Monoclinic Mo2PtS6 from first principles

This crystal was derived from Sn2PtS6 (C2/m; itself made from SnS2 by substitution) by replacing Sn by Mo.

rVV10: plane-wave DFT (our DFT code), gave the structure
r2SCAN+rVV10: meta-GGA DFT (our DFT code), relaxed for itself

Computing times, on virtual CPUs of a shared AMD EPYC server
Method | k-points | One run
rVV10 (our DFT code) | 9×9×4 | 84 s on 1 CPU
r2SCAN+rVV10 (our DFT code) | 9×9×4 | 61 s on 1 CPU
OFR2 (VASP) | 9×9×4 | not given
HSE06 (VASP) | 5×5×2 | not given
One run is the wall time to compute the 9-atom cell from scratch, at fixed geometry with those k-points, plus any analysis of its bands, orbitals and charges, which differs between methods.

The formation energy's elemental references include the S8 molecule. The geometry comes from the rVV10 functional, which tends to make lattice constants too large, by up to about 3%.

The crystal is monoclinic (C2/m). Its primitive cell in JSON:
{"lattice_angstrom": [[0.0, -3.3879, 0.0], [-6.537, 1.694, -0.1645], [2.2899, 0.0, -7.7053]], "species": ["S", "S", "S", "S", "S", "S", "Mo", "Mo", "Pt"], "fractional": [[0.5128, 0.0256, 0.2951], [0.1274, 0.2548, 0.0518], [0.1875, 0.375, 0.6472], [0.8125, 0.625, 0.3528], [0.8726, 0.7452, 0.9482], [0.4872, 0.9744, 0.7049], [0.3181, 0.6363, 0.1226], [0.6819, 0.3637, 0.8774], [0.0, 0.0, 0.5]]}

Pt has 6 S at 2.40 to 2.43 Å.

At 0 K, rVV10 finds no imaginary vibration at the zone centre.

Property | rVV10 | r2SCAN+rVV10
Formation energy (eV/atom) | −0.671 | −0.741
Volume per atom (Å³) | 19.10 | 18.57
Bulk modulus (GPa) | 54 | 53
Shear modulus (GPa) | 32 | 34
Highest TO phonon at Γ (cm⁻¹) | 420 | 447

It has no band gap in rVV10.